Relaxed structures from a DFT study of La on Dy's site in Dy2O3 (Ia-3)

They can include metastable forms and reference structures, such as a clean host or a free molecule. Learned potentials proposed many of the starting structures, and made any amorphous part.

A periodic cell (Dy31LaO48), relaxed in r2SCAN:
80
Lattice="0 0 -10.5989 0 10.5989 0 10.5989 0 0" pbc="T T T"
Dy 7.938 7.597 -10.584
Dy 2.682 8.253 -10.588
O 3.78 1.365 -9.56
O 6.778 3.934 -9.553
O 1.498 6.646 -9.551
O 9.037 9.188 -9.462
O 9.46 1.559 -9.191
O 1.04 3.78 -9.237
O 6.336 6.786 -9.222
O 4.278 9.098 -9.225
O 6.645 1.05 -9.101
O 3.923 4.253 -9.112
O 9.221 6.32 -9.101
O 1.409 9.459 -9.04
Dy 5.284 2.646 -8.292
Dy 10.585 7.916 -8.255
Dy 2.307 5.285 -7.955
Dy 8.252 0.013 -7.918
Dy 7.599 5.292 -7.947
Dy 3 10.582 -7.941
Dy 10.581 2.66 -7.6
Dy 5.305 7.944 -7.603
O 1.364 1.041 -6.82
O 9.218 4.262 -6.789
O 3.928 6.336 -6.804
O 6.664 9.55 -6.782
O 4.252 1.489 -6.677
O 6.335 3.798 -6.672
O 1.047 6.779 -6.668
O 9.548 9.099 -6.649
O 9.097 1.376 -6.322
O 1.488 3.924 -6.348
O 6.8 6.669 -6.339
O 3.811 9.219 -6.34
Dy -0.001 -0.001 -5.302
Dy 5.298 0 -5.302
Dy 2.646 2.308 -5.316
Dy 7.943 2.998 -5.296
Dy 5.298 5.299 -5.302
Dy 10.597 5.299 -5.302
Dy 2.653 7.6 -5.309
Dy 7.951 8.29 -5.288
O 6.785 1.38 -4.264
O 3.796 3.929 -4.265
O 9.108 6.674 -4.257
O 1.5 9.222 -4.282
O 1.049 1.499 -3.955
O 9.549 3.819 -3.936
O 4.261 6.8 -3.932
O 6.344 9.108 -3.927
O 3.933 1.048 -3.822
O 6.669 4.262 -3.801
O 1.378 6.337 -3.815
O 9.233 9.557 -3.783
Dy 5.291 2.655 -3.002
Dy 0.015 7.938 -3.004
Dy 7.597 0.016 -2.663
Dy 2.997 5.306 -2.658
Dy 2.344 10.585 -2.686
Dy 8.289 5.313 -2.649
Dy 0.012 2.683 -2.349
Dy 5.312 7.952 -2.311
O 9.188 1.138 -1.562
O 1.375 4.279 -1.504
O 6.673 6.345 -1.493
O 3.951 9.548 -1.501
O 6.319 1.501 -1.379
O 4.26 3.813 -1.383
O 9.556 6.818 -1.367
O 1.137 9.038 -1.412
O 1.559 1.409 -1.14
O 9.098 3.952 -1.052
O 3.817 6.665 -1.05
O 6.817 9.234 -1.044
La -0.001 0 -0.002
Dy 5.298 -0.001 -0.003
Dy 7.915 2.346 -0.015
Dy 2.659 3.001 -0.019
Dy 5.298 5.3 -0.003
Dy 10.597 5.299 -0.002

A periodic cell (Dy31LaO48, charge +2), relaxed in r2SCAN:
80
Lattice="0 0 -10.5989 0 10.5989 0 10.5989 0 0" pbc="T T T"
Dy 2.722 3.053 -10.592
Dy 0.01 5.259 -10.58
Dy 5.358 5.292 -10.595
Dy 7.969 7.653 -10.577
Dy 7.843 2.384 -10.523
Dy 2.893 8.13 -10.384
La 0.24 0.249 -10.229
O 1.508 6.59 -9.553
O 3.763 1.357 -9.538
O 6.799 3.921 -9.519
O 9.139 9.271 -9.498
O 1.046 3.742 -9.219
O 6.364 6.798 -9.216
O 4.381 9.09 -9.185
O 6.601 1.034 -9.106
O 9.388 1.651 -9.148
O 3.964 4.274 -9.077
O 9.224 6.322 -9.115
O 1.529 9.354 -9.056
Dy 10.59 7.884 -8.265
Dy 5.276 2.65 -8.246
Dy 8.232 0.003 -7.91
Dy 2.321 5.269 -7.915
Dy 7.614 5.298 -7.921
Dy 3.058 10.576 -7.883
Dy 5.328 7.904 -7.551
Dy 10.575 2.706 -7.539
O 1.354 1.013 -6.892
O 3.92 6.327 -6.769
O 6.662 9.54 -6.773
O 4.263 1.475 -6.654
O 6.347 3.782 -6.652
O 9.221 4.288 -6.749
O 1.053 6.781 -6.651
O 9.552 9.091 -6.701
O 9.101 1.366 -6.323
O 1.493 3.924 -6.318
O 6.792 6.633 -6.334
O 3.817 9.206 -6.301
Dy 2.672 2.324 -5.326
Dy 7.953 2.986 -5.281
Dy 0.017 5.309 -5.273
Dy 5.304 5.282 -5.282
Dy 2.644 7.599 -5.262
Dy 7.931 8.274 -5.341
Dy 5.305 10.585 -5.286
Dy 10.585 10.584 -5.329
O 6.799 1.349 -4.248
O 3.813 3.904 -4.243
O 9.101 6.68 -4.228
O 1.47 9.203 -4.176
O 1.076 1.524 -4.005
O 9.128 9.527 -3.962
O 9.577 3.813 -3.922
O 4.258 6.777 -3.907
O 6.314 9.08 -3.913
O 3.941 1.038 -3.786
O 6.694 4.249 -3.781
O 1.358 6.36 -3.764
Dy 10.463 7.964 -3.063
Dy 5.331 2.651 -2.99
Dy 2.317 0.081 -2.724
Dy 3.011 5.297 -2.655
Dy 7.575 10.507 -2.72
Dy 8.306 5.274 -2.634
Dy 0.123 2.714 -2.382
Dy 5.285 7.917 -2.291
O 9.626 0.616 -1.787
O 10.559 10.032 -1.83
O 1.399 4.283 -1.497
O 6.716 6.357 -1.485
O 6.457 1.466 -1.393
O 4.325 3.8 -1.368
O 9.61 6.818 -1.351
O 3.693 9.457 -1.408
O 1.652 1.483 -1.134
O 9.141 3.784 -1.085
O 6.732 9.222 -1.052
O 3.863 6.614 -1.019
Dy 5.279 0.029 -0.01

A periodic cell (Dy31LaO48, charge -2), relaxed in r2SCAN:
80
Lattice="0 0 -10.5989 0 10.5989 0 10.5989 0 0" pbc="T T T"
Dy 5.262 0.009 -10.597
Dy 0.003 5.263 -10.593
Dy 5.33 5.325 -10.596
Dy 2.681 8.244 -10.578
O 3.761 1.376 -9.527
O 6.78 3.94 -9.547
O 1.509 6.622 -9.546
O 9.008 9.174 -9.367
O 9.415 1.571 -9.194
O 1.071 3.763 -9.225
O 6.319 6.8 -9.221
O 4.255 9.112 -9.205
O 6.62 1.055 -9.09
O 3.932 4.26 -9.109
O 9.237 6.319 -9.125
O 1.405 9.417 -9.03
Dy 5.283 2.653 -8.284
Dy 10.576 7.911 -8.252
Dy 7.605 5.331 -7.978
Dy 8.242 0.023 -7.918
Dy 2.316 5.285 -7.948
Dy 2.976 10.577 -7.94
Dy 10.576 2.66 -7.624
Dy 5.301 7.949 -7.608
O 1.375 1.072 -6.838
O 9.223 4.282 -6.801
O 3.924 6.338 -6.788
O 6.653 9.556 -6.776
O 4.258 1.491 -6.668
O 6.338 3.813 -6.676
O 1.054 6.78 -6.661
O 9.56 9.096 -6.662
O 9.111 1.396 -6.343
O 1.49 3.933 -6.342
O 6.792 6.674 -6.347
O 3.8 9.223 -6.319
Dy 0.007 0.004 -5.337
Dy 5.324 0.005 -5.27
Dy 2.653 2.318 -5.317
Dy 7.948 2.993 -5.299
Dy 0.004 5.331 -5.276
Dy 5.307 5.308 -5.294
Dy 2.622 7.606 -5.27
Dy 7.95 8.311 -5.297
O 6.799 1.38 -4.282
O 3.812 3.926 -4.263
O 9.093 6.697 -4.263
O 1.475 9.237 -4.282
O 1.055 1.511 -3.979
O 9.198 9.645 -3.955
O 9.555 3.825 -3.947
O 4.253 6.794 -3.926
O 6.338 9.092 -3.904
O 3.939 1.056 -3.82
O 6.674 4.255 -3.808
O 1.379 6.319 -3.801
Dy 5.33 2.624 -2.995
Dy 10.469 8.061 -2.916
Dy 2.993 5.302 -2.652
Dy 8.312 5.304 -2.65
Dy 2.349 10.578 -2.691
Dy 7.684 10.469 -2.54
Dy 0.023 2.683 -2.357
Dy 5.304 7.951 -2.289
O 9.173 1.234 -1.592
O 1.395 4.257 -1.49
O 6.697 6.338 -1.509
O 3.938 9.562 -1.505
O 6.319 1.476 -1.364
O 4.281 3.8 -1.377
O 9.646 6.646 -1.401
O 1.234 9.011 -1.428
O 1.57 1.406 -1.184
O 9.096 3.938 -1.039
O 3.825 6.655 -1.044
O 6.645 9.199 -0.954
Dy 8.06 7.684 -0.132
La 10.512 10.514 -0.088
Dy 7.91 2.349 -0.024
Dy 2.66 2.977 -0.024

A periodic cell (Dy31LaO48, charge -1, atomic moments summing to 0.5 μB), relaxed in r2SCAN:
80
Lattice="0 0 -10.5989 0 10.5989 0 10.5989 0 0" pbc="T T T"
Dy 2.685 8.246 -10.585
O 6.779 3.936 -9.558
O 1.506 6.631 -9.551
O 3.769 1.369 -9.547
O 9.008 9.17 -9.395
O 9.44 1.553 -9.207
O 1.059 3.766 -9.236
O 6.343 6.8 -9.24
O 4.267 9.103 -9.217
O 6.633 1.053 -9.101
O 3.929 4.257 -9.12
O 9.232 6.317 -9.121
O 1.4 9.437 -9.051
Dy 5.283 2.648 -8.294
Dy 10.582 7.913 -8.257
Dy 2.313 5.28 -7.956
Dy 7.605 5.309 -7.971
Dy 8.248 0.02 -7.922
Dy 2.984 10.576 -7.95
Dy 10.579 2.654 -7.622
Dy 5.308 7.943 -7.614
O 1.371 1.056 -6.837
O 9.22 4.269 -6.8
O 3.928 6.334 -6.804
O 6.658 9.55 -6.784
O 4.26 1.484 -6.677
O 6.338 3.799 -6.679
O 1.051 6.777 -6.668
O 9.558 9.097 -6.661
O 6.796 6.666 -6.355
O 9.107 1.387 -6.338
O 1.486 3.927 -6.347
O 3.807 9.217 -6.335
Dy 0.004 0.002 -5.326
Dy 2.651 2.31 -5.324
Dy 7.947 2.99 -5.3
Dy 5.303 5.3 -5.305
Dy 10.597 5.315 -5.294
Dy 2.636 7.601 -5.295
Dy 7.954 8.297 -5.306
Dy 5.313 10.594 -5.29
O 6.803 1.364 -4.266
O 3.803 3.926 -4.27
O 9.091 6.682 -4.26
O 1.486 9.229 -4.287
O 1.057 1.504 -3.974
O 9.554 3.82 -3.949
O 4.253 6.794 -3.938
O 6.348 9.088 -3.922
O 9.217 9.594 -3.896
O 3.94 1.048 -3.828
O 6.67 4.25 -3.811
O 1.367 6.339 -3.804
Dy 5.313 2.634 -3.003
Dy 10.539 7.999 -2.962
Dy 2.993 5.305 -2.661
Dy 8.3 5.298 -2.653
Dy 2.351 10.579 -2.692
Dy 7.645 10.536 -2.605
Dy 0.023 2.682 -2.359
Dy 5.301 7.951 -2.307
O 9.172 1.21 -1.6
O 1.39 4.266 -1.501
O 6.686 6.344 -1.516
O 3.947 9.557 -1.507
O 6.32 1.483 -1.376
O 4.272 3.804 -1.387
O 9.598 6.708 -1.39
O 1.214 9.006 -1.436
O 1.557 1.397 -1.167
O 3.824 6.656 -1.053
O 9.101 3.943 -1.048
O 6.711 9.215 -1.008
Dy 8.002 7.642 -0.068
La 10.517 10.513 -0.092
Dy 5.28 0.001 -0.003
Dy 7.915 2.347 -0.026
Dy 2.657 2.982 -0.028
Dy 0.005 5.277 -0.004
Dy 5.317 5.31 -0.01

A periodic cell (Dy31LaO48), relaxed in r2SCAN:
80
Lattice="0 0 -10.5989 0 10.5989 0 10.5989 0 0" pbc="T T T"
O 3.87 1.413 -9.625
O 6.801 3.925 -9.558
O 1.491 6.651 -9.563
O 9.072 9.216 -9.556
O 4.275 9.034 -9.278
O 9.561 1.489 -9.234
O 1.047 3.795 -9.226
O 6.354 6.783 -9.229
O 1.302 9.484 -9.178
O 6.676 1.04 -9.105
O 3.93 4.262 -9.107
O 9.223 6.327 -9.115
Dy 5.315 2.663 -8.299
Dy 10.572 7.924 -8.299
La 2.941 0.001 -7.952
Dy 8.291 0 -7.951
Dy 2.31 5.299 -7.951
Dy 7.604 5.301 -7.952
Dy 10.572 2.675 -7.604
Dy 5.316 7.936 -7.604
O 9.222 4.273 -6.789
O 3.93 6.336 -6.795
O 6.676 9.559 -6.798
O 1.303 1.116 -6.725
O 6.354 3.816 -6.675
O 1.048 6.804 -6.677
O 9.562 9.11 -6.668
O 4.275 1.564 -6.625
O 9.073 1.383 -6.346
O 1.491 3.948 -6.339
O 6.8 6.674 -6.344
O 3.869 9.186 -6.278
Dy 5.318 0.014 -5.284
Dy 10.565 0.025 -5.272
Dy 2.639 2.341 -5.268
Dy 7.945 3.003 -5.295
Dy -0.001 5.309 -5.3
Dy 5.301 5.298 -5.301
Dy 2.655 7.598 -5.291
Dy 7.949 8.295 -5.303
O 9.096 6.674 -4.259
O 1.489 9.236 -4.277
O 6.806 1.382 -4.245
O 3.807 3.938 -4.246
O 1.042 1.502 -3.899
O 9.559 3.807 -3.927
O 4.259 6.788 -3.926
O 6.348 9.105 -3.93
O 3.928 1.053 -3.792
O 6.672 4.259 -3.802
O 1.372 6.345 -3.801
O 9.218 9.552 -3.797
Dy 5.304 2.653 -2.987
Dy 10.596 7.948 -3.004
Dy 2.306 0 -2.652
Dy 7.605 0.001 -2.653
Dy 2.993 5.3 -2.652
Dy 8.295 5.299 -2.651
Dy 10.595 2.651 -2.3
Dy 5.303 7.945 -2.318
O 9.216 1.048 -1.508
O 1.373 4.252 -1.502
O 6.672 6.339 -1.503
O 3.928 9.544 -1.512
O 6.348 1.492 -1.375
O 4.259 3.81 -1.379
O 9.559 6.793 -1.378
O 1.042 9.097 -1.405
O 3.807 6.661 -1.057
O 6.806 9.217 -1.062
O 1.488 1.363 -1.027
O 9.097 3.925 -1.044
Dy 7.948 2.304 -0.002
Dy 2.656 3.001 -0.013
Dy 0 5.29 -0.005
Dy 5.302 5.299 -0.004
Dy 7.945 7.597 -0.009
Dy 2.638 8.259 -0.036
Dy 5.316 10.586 -0.017
Dy 10.566 10.575 -0.033

A periodic cell (Dy31LaO48, charge +2), relaxed in r2SCAN:
80
Lattice="0 0 -10.5989 0 10.5989 0 10.5989 0 0" pbc="T T T"
O 3.898 1.419 -9.642
O 6.802 3.936 -9.554
O 9.123 9.212 -9.562
O 1.488 6.81 -9.499
O 9.491 1.547 -9.272
O 4.235 9.013 -9.294
O 1.046 3.845 -9.247
O 6.361 6.792 -9.225
O 6.667 1.035 -9.099
O 3.932 4.277 -9.116
O 9.231 6.327 -9.09
O 0.894 10.113 -8.513
Dy 5.335 2.696 -8.306
Dy 10.5 7.882 -8.204
La 3.168 0 -7.949
Dy 8.304 0 -7.949
Dy 2.315 5.299 -7.949
Dy 7.606 5.299 -7.949
Dy 10.5 2.717 -7.693
Dy 5.335 7.903 -7.591
O 0.893 0.486 -7.382
O 9.231 4.273 -6.807
O 3.931 6.322 -6.781
O 6.667 9.564 -6.798
O 6.361 3.808 -6.672
O 1.046 6.754 -6.651
O 4.235 1.585 -6.603
O 9.49 9.052 -6.625
O 1.488 3.788 -6.398
O 9.123 1.388 -6.334
O 6.801 6.663 -6.343
O 3.899 9.179 -6.255
Dy 7.958 2.992 -5.293
Dy 0.011 5.275 -5.277
Dy 5.332 5.302 -5.295
Dy 2.669 7.587 -5.274
Dy 7.935 8.252 -5.28
Dy 5.359 0.002 -5.247
Dy 2.753 2.42 -5.174
Dy 10.509 10.533 -5.239
O 9.139 6.659 -4.251
O 6.833 1.376 -4.235
O 3.833 3.946 -4.224
O 1.491 9.225 -4.238
O 1.069 1.493 -4.026
O 9.565 3.797 -3.93
O 4.276 6.784 -3.926
O 6.37 9.117 -3.92
O 3.959 1.074 -3.755
O 6.691 4.26 -3.797
O 1.39 6.332 -3.789
O 9.239 9.529 -3.781
Dy 5.354 2.66 -2.954
Dy 0.018 7.923 -2.967
Dy 2.33 0 -2.649
Dy 7.63 0 -2.649
Dy 3.013 5.299 -2.65
Dy 8.306 5.299 -2.649
Dy 0.019 2.676 -2.33
Dy 5.355 7.938 -2.344
O 9.239 1.07 -1.516
O 1.39 4.267 -1.508
O 6.691 6.339 -1.501
O 3.96 9.525 -1.544
O 6.37 1.482 -1.378
O 4.277 3.815 -1.372
O 9.566 6.801 -1.368
O 1.07 9.105 -1.271
O 1.49 1.374 -1.06
O 3.834 6.652 -1.075
O 6.832 9.223 -1.062
O 9.139 3.939 -1.047
Dy 10.51 0.066 -0.059
Dy 2.753 8.178 -0.124
Dy 5.359 10.597 -0.052
Dy 7.935 2.347 -0.018
Dy 2.669 3.012 -0.024
Dy 0.011 5.324 -0.02
Dy 5.332 5.297 -0.003
Dy 7.958 7.607 -0.005

A periodic cell (Dy31LaO48, charge -2, atomic moments summing to 1.1 μB), relaxed in r2SCAN:
80
Lattice="0 0 -10.5989 0 10.5989 0 10.5989 0 0" pbc="T T T"
Dy 0.045 0.081 -10.556
Dy 5.278 5.292 -10.596
Dy 10.593 5.328 -10.597
Dy 7.964 7.622 -10.58
Dy 2.582 2.948 -10.536
O 3.947 1.423 -9.684
O 6.786 3.931 -9.559
O 1.511 6.665 -9.573
O 9.099 9.248 -9.542
O 4.286 9.023 -9.286
O 1.331 9.445 -9.263
O 9.46 1.528 -9.229
O 0.99 3.905 -9.221
O 6.356 6.785 -9.224
O 6.666 1.032 -9.107
O 3.914 4.253 -9.093
O 9.225 6.35 -9.1
Dy 5.299 2.645 -8.307
Dy 0.041 7.986 -8.247
La 2.86 0.005 -7.955
Dy 8.271 0 -7.951
Dy 2.286 5.299 -7.951
Dy 7.616 5.299 -7.952
Dy 0.042 2.613 -7.656
Dy 5.299 7.953 -7.596
O 9.225 4.25 -6.802
O 3.914 6.344 -6.81
O 6.666 9.566 -6.797
O 6.355 3.812 -6.678
O 0.991 6.695 -6.682
O 9.46 9.071 -6.673
O 1.331 1.155 -6.639
O 4.286 1.575 -6.616
O 9.1 1.352 -6.36
O 1.511 3.934 -6.33
O 6.786 6.667 -6.344
O 3.946 9.178 -6.223
Dy 2.583 7.651 -5.367
Dy 5.319 0.021 -5.292
Dy 2.641 2.337 -5.253
Dy 7.965 2.977 -5.323
Dy 5.278 5.306 -5.307
Dy 10.593 5.271 -5.306
Dy 7.934 8.282 -5.292
Dy 0.047 10.517 -5.348
O 9.089 6.655 -4.255
O 6.827 1.385 -4.236
O 3.812 3.945 -4.232
O 1.502 9.206 -4.186
O 1.048 1.483 -3.906
O 9.535 3.79 -3.928
O 4.255 6.798 -3.938
O 6.358 9.119 -3.917
O 3.947 1.062 -3.781
O 6.668 4.264 -3.812
O 1.358 6.336 -3.806
O 9.229 9.522 -3.802
Dy 5.306 2.657 -2.974
Dy 0 7.952 -2.978
Dy 2.312 0.001 -2.652
Dy 7.643 0 -2.653
Dy 2.983 5.299 -2.652
Dy 8.281 5.3 -2.652
Dy 0 2.647 -2.326
Dy 5.306 7.941 -2.331
O 9.228 1.078 -1.502
O 1.357 4.264 -1.5
O 6.668 6.335 -1.491
O 3.947 9.537 -1.522
O 6.358 1.481 -1.388
O 4.255 3.802 -1.367
O 9.534 6.808 -1.375
O 1.047 9.117 -1.397
O 1.501 1.393 -1.117
O 3.812 6.654 -1.071
O 6.827 9.214 -1.07
O 9.089 3.943 -1.047
Dy 7.934 2.316 -0.011
Dy 2.641 8.264 -0.05
Dy 5.32 10.578 -0.013

A periodic cell (Dy31LaO48, charge -1, atomic moments summing to 0.6 μB), relaxed in r2SCAN:
80
Lattice="0 0 -10.5989 0 10.5989 0 10.5989 0 0" pbc="T T T"
Dy 0.046 0.062 -10.55
Dy 2.583 2.952 -10.534
O 3.966 1.432 -9.683
O 6.792 3.93 -9.561
O 1.49 6.659 -9.575
O 9.085 9.232 -9.545
O 4.283 9.036 -9.294
O 9.48 1.515 -9.222
O 0.988 3.906 -9.217
O 6.346 6.786 -9.227
O 1.316 9.416 -9.165
O 6.678 1.029 -9.105
O 3.915 4.261 -9.089
O 9.209 6.342 -9.121
Dy 5.322 2.66 -8.311
Dy 10.565 7.922 -8.294
Dy 8.284 0.002 -7.95
La 2.905 0.067 -8.013
Dy 2.296 5.31 -7.955
Dy 7.61 5.298 -7.954
Dy 0.05 2.608 -7.655
Dy 5.294 7.951 -7.606
O 9.238 4.265 -6.808
O 3.927 6.342 -6.792
O 6.671 9.555 -6.798
O 6.363 3.819 -6.679
O 1.044 6.8 -6.671
O 9.554 9.102 -6.66
O 1.32 1.068 -6.631
O 4.283 1.581 -6.629
O 9.087 1.371 -6.346
O 1.51 3.935 -6.34
O 6.794 6.673 -6.346
O 3.86 9.189 -6.269
Dy 5.304 0.013 -5.299
Dy 10.56 0.017 -5.255
Dy 2.64 2.327 -5.259
Dy 7.962 2.998 -5.318
Dy 0.001 5.29 -5.314
Dy 5.296 5.292 -5.306
Dy 2.653 7.6 -5.288
Dy 7.944 8.29 -5.301
O 6.814 1.38 -4.252
O 9.101 6.668 -4.267
O 1.481 9.222 -4.265
O 3.812 3.935 -4.238
O 1.032 1.499 -3.895
O 9.555 3.807 -3.934
O 4.258 6.779 -3.924
O 6.346 9.107 -3.932
O 3.936 1.052 -3.793
O 6.673 4.258 -3.809
O 1.37 6.334 -3.793
O 9.212 9.534 -3.784
Dy 5.303 2.651 -2.978
Dy 0 7.951 -2.989
Dy 8.287 5.303 -2.658
Dy 2.309 10.594 -2.657
Dy 7.621 0.003 -2.648
Dy 2.989 5.275 -2.633
Dy 10.594 2.653 -2.307
Dy 5.305 7.939 -2.323
O 9.231 1.06 -1.493
O 1.36 4.253 -1.491
O 6.665 6.333 -1.498
O 3.938 9.537 -1.524
O 6.361 1.483 -1.388
O 4.253 3.794 -1.365
O 9.537 6.809 -1.386
O 1.052 9.113 -1.391
O 1.504 1.379 -1.108
O 9.085 3.938 -1.055
O 3.806 6.654 -1.061
O 6.817 9.21 -1.079
Dy 7.941 2.31 -0.008
Dy 5.281 5.287 -0.001
Dy 10.591 5.313 -0.013
Dy 7.945 7.613 -0.005
Dy 2.64 8.255 -0.037
Dy 5.333 10.578 -0.024

A periodic cell (Dy31LaO48, charge +1, atomic moments summing to 0.9 μB), relaxed in r2SCAN:
80
Lattice="0 0 -10.5989 0 10.5989 0 10.5989 0 0" pbc="T T T"
O 3.868 1.412 -9.621
O 6.8 3.925 -9.558
O 1.49 6.652 -9.563
O 9.079 9.216 -9.559
O 4.264 9.039 -9.275
O 9.56 1.488 -9.235
O 1.047 3.792 -9.226
O 6.352 6.785 -9.229
O 1.305 9.489 -9.178
O 6.678 1.039 -9.106
O 3.93 4.261 -9.108
O 9.222 6.328 -9.112
Dy 5.318 2.666 -8.31
Dy 10.572 7.921 -8.292
La 2.941 0.002 -7.952
Dy 2.31 5.297 -7.951
Dy 7.606 5.295 -7.953
Dy 8.289 10.596 -7.95
Dy 10.57 2.676 -7.606
Dy 5.315 7.926 -7.603
O 9.218 4.268 -6.789
O 3.931 6.33 -6.794
O 6.676 9.553 -6.798
O 1.306 1.11 -6.723
O 6.348 3.808 -6.675
O 1.048 6.799 -6.677
O 9.56 9.106 -6.668
O 4.269 1.562 -6.631
O 9.077 1.378 -6.348
O 1.491 3.942 -6.341
O 6.8 6.668 -6.344
O 3.866 9.186 -6.28
Dy 5.319 0.004 -5.284
Dy 10.562 0.016 -5.272
Dy 2.635 2.342 -5.263
Dy 7.944 2.995 -5.293
Dy 5.301 5.294 -5.296
Dy 10.598 5.302 -5.302
Dy 2.655 7.593 -5.29
Dy 7.951 8.287 -5.303
O 9.097 6.67 -4.257
O 1.488 9.23 -4.266
O 6.804 1.374 -4.245
O 3.807 3.934 -4.245
O 1.044 1.499 -3.902
O 9.559 3.803 -3.929
O 4.259 6.785 -3.925
O 6.35 9.102 -3.93
O 3.93 1.05 -3.793
O 6.673 4.253 -3.801
O 1.372 6.341 -3.802
O 9.219 9.544 -3.796
Dy 5.306 2.653 -2.982
Dy 10.594 7.938 -3.003
Dy 2.31 0 -2.652
Dy 2.991 5.295 -2.65
Dy 8.29 5.296 -2.652
Dy 7.609 10.598 -2.652
Dy 10.595 2.655 -2.303
Dy 5.307 7.94 -2.318
O 9.22 1.048 -1.509
O 1.372 4.251 -1.5
O 6.674 6.34 -1.501
O 3.929 9.542 -1.511
O 6.351 1.489 -1.375
O 4.259 3.809 -1.378
O 9.562 6.791 -1.374
O 1.042 9.096 -1.401
O 3.808 6.662 -1.06
O 6.805 9.217 -1.06
O 1.49 1.363 -1.033
O 9.097 3.926 -1.046
Dy 7.947 2.308 -0.003
Dy 2.657 3.001 -0.014
Dy 0 5.288 -0.004
Dy 5.301 5.299 -0.005
Dy 7.943 7.597 -0.009
Dy 2.638 8.251 -0.039
Dy 5.322 10.591 -0.02
Dy 10.561 10.583 -0.034

A periodic cell (Dy31LaO48, charge +3, atomic moments summing to 0.9 μB), relaxed in r2SCAN:
80
Lattice="0 0 -10.5989 0 10.5989 0 10.5989 0 0" pbc="T T T"
O 3.89 1.415 -9.647
O 6.794 3.932 -9.556
O 9.133 9.211 -9.561
O 1.48 6.814 -9.499
O 9.482 1.543 -9.278
O 1.042 3.845 -9.254
O 4.213 9.02 -9.287
O 6.354 6.798 -9.231
O 6.661 1.034 -9.106
O 3.927 4.276 -9.124
O 9.221 6.321 -9.092
O 0.873 10.136 -8.499
Dy 5.329 2.695 -8.317
Dy 10.489 7.862 -8.197
Dy 2.314 5.297 -7.951
Dy 7.597 5.295 -7.951
La 3.164 10.594 -7.95
Dy 8.291 10.597 -7.951
Dy 10.487 2.733 -7.707
Dy 5.333 7.897 -7.589
O 0.892 0.501 -7.383
O 9.219 4.274 -6.81
O 3.926 6.319 -6.781
O 6.661 9.558 -6.804
O 6.348 3.797 -6.673
O 1.042 6.749 -6.652
O 4.217 1.573 -6.62
O 9.483 9.052 -6.627
O 1.479 3.784 -6.407
O 9.132 1.381 -6.346
O 6.795 6.66 -6.348
O 3.89 9.177 -6.26
Dy 7.954 2.99 -5.294
Dy 0.009 5.269 -5.281
Dy 5.326 5.299 -5.297
Dy 2.665 7.587 -5.278
Dy 7.933 8.242 -5.278
Dy 2.739 2.421 -5.178
Dy 10.5 10.522 -5.228
Dy 5.355 10.59 -5.246
O 9.138 6.655 -4.251
O 6.832 1.371 -4.246
O 3.828 3.942 -4.226
O 1.486 9.221 -4.239
O 1.066 1.489 -4.029
O 9.562 3.796 -3.935
O 4.273 6.781 -3.926
O 6.367 9.112 -3.924
O 3.956 1.069 -3.767
O 6.689 4.251 -3.805
O 1.388 6.327 -3.794
O 9.233 9.522 -3.777
Dy 5.346 2.658 -2.959
Dy 0.014 7.918 -2.967
Dy 3.009 5.297 -2.654
Dy 8.302 5.296 -2.653
Dy 2.33 10.598 -2.653
Dy 7.626 10.597 -2.652
Dy 0.015 2.674 -2.338
Dy 5.352 7.936 -2.348
O 9.235 1.071 -1.526
O 1.388 4.267 -1.508
O 6.691 6.345 -1.5
O 3.958 9.523 -1.542
O 6.365 1.479 -1.383
O 4.275 3.813 -1.376
O 9.563 6.797 -1.367
O 1.07 9.107 -1.276
O 1.486 1.375 -1.066
O 9.137 3.938 -1.053
O 3.833 6.651 -1.081
O 6.832 9.223 -1.059
Dy 5.353 0.005 -0.058
Dy 10.502 0.075 -0.072
Dy 2.744 8.172 -0.134
Dy 7.93 2.351 -0.026
Dy 2.668 3.009 -0.029
Dy 0.007 5.323 -0.024
Dy 5.328 5.296 -0.009
Dy 7.957 7.604 -0.009
